Crystal record: CsLaO2 (P4mm)

The starting structure is that of BaO (P4/nmm), with Ba replaced by equal parts of Cs and La in one ordered arrangement.

The geometry is from LDA (VASP, 520 eV cutoff) under symmetry constraints. Single-point runs followed with the hybrid HSE06@PBE (GPAW) and rSCAN (VASP). Values from the machine-learned potential MACE-MPA-0 follow a separate relaxation.

Computing times, on virtual CPUs of a shared server
Method | k-points | One run
LDA (VASP) | 9×9×9 | not given
rSCAN (VASP) | 9×9×9 | not given
HSE06@PBE (GPAW) | 5×5×5 | 2.7 min on 2 CPUs
MACE-MPA-0 | n/a | under 1 s on 1 CPU
One run is the wall time to compute the 4-atom cell from scratch, at fixed geometry with those k-points, plus any analysis of its bands, orbitals and charges, which differs between methods.

A machine-learned potential finds that this structure, once disturbed, distorts and gains at least 212 meV per atom. The HSE06@PBE k-mesh misses a band edge, which was reached by a step of 0.32 eV along the LDA bands.

The crystal is tetragonal (P4mm). Its primitive cell in JSON:
{"lattice_angstrom": [[4.3606, 0.0, 0.0], [0.0, 4.3606, 0.0], [0.0, 0.0, 4.339]], "species": ["O", "O", "Cs", "La"], "fractional": [[0.5, 0.0, 0.0604], [0.0, 0.5, 0.0604], [0.5, 0.5, 0.661], [0.0, 0.0, 0.2181]]}

Cs has 4 O at 2.79 Å; La has 4 O at 2.29 Å.

Band gap (eV): LDA gives 1.17, HSE06@PBE gives 2.85, rSCAN gives 1.54
Formation energy (eV/atom): LDA gives −2.561, MACE-MPA-0 gives −2.370
Volume per atom (Å³): LDA gives 20.63, MACE-MPA-0 gives 25.12
Bulk modulus (GPa): MACE-MPA-0 gives 28
Harmonic-mean electron mass (m_e): LDA gives 0.689

In LDA the valence edge is mainly O p.

At 0 K, MACE-MPA-0 finds a vibration that is very soft or unstable.